Computed properties of Ni5In4Sn (Cm)

Ni5In4Sn was derived from Cu5In4Sn (Cm; itself made from In by substitution) by replacing Cu by Ni.

Method
Structure relaxed by r2SCAN in the program VASP. Relaxed separately: PBEsol (VASP) and the machine-learned potential PET-OMat-S.

Computing times, on virtual CPUs of a shared Intel Xeon server
Method | k-points | One run
r2SCAN (VASP) | 9×5×9 | 4.8 min on 16 CPUs
PBEsol (VASP) | 9×5×9 | 2.7 min on 6 CPUs
rSCAN (VASP) | 9×5×9 | 10 min on 8 CPUs
PET-OMat-S | n/a | under 1 s on 1 CPU
One run is the wall time to compute the 10-atom cell from scratch, at fixed geometry with those k-points, plus any analysis of its bands, orbitals and charges, which differs between methods.

The properties listed below are for a state with no moment on Ni. The density of states is a broadened average over interpolated bands, and can be 20% or more from the value at the Fermi level itself.

Structure
The crystal is monoclinic (Cm). Its primitive cell in JSON:
{"lattice_angstrom": [[0.0, 3.025, 0.0], [-0.7985, 0.0, 6.1778], [8.7145, -1.5125, 1.1054]], "species": ["Ni", "Ni", "Ni", "Ni", "Ni", "In", "In", "In", "In", "Sn"], "fractional": [[0.2999, 0.6523, 0.5997], [0.2882, 0.2126, 0.5764], [0.7067, 0.4525, 0.4134], [0.1481, 0.1832, 0.2963], [0.4625, 0.6736, 0.925], [0.8806, 0.9376, 0.7613], [0.7101, 0.8916, 0.4203], [0.0788, 0.544, 0.1577], [0.54, 0.0357, 0.0799], [0.8851, 0.4168, 0.7701]]}

Properties
Property | r2SCAN | PBEsol | PET-OMat-S
Formation energy (eV/atom) | −0.020 | −0.058 | −0.026
Volume per atom (Å³) | 16.55 | 16.21 | 16.99
Bulk modulus (GPa) | n/a | n/a | 86
Density of states at E_F (states/eV per atom) | 0.64 | 0.66 | n/a

It has no band gap in r2SCAN, and the states at the Fermi level are mainly Ni d.

Stability
At 0 K, PET-OMat-S finds it unstable, with imaginary vibration in a supercell of 80 atoms (down to 46i cm⁻¹).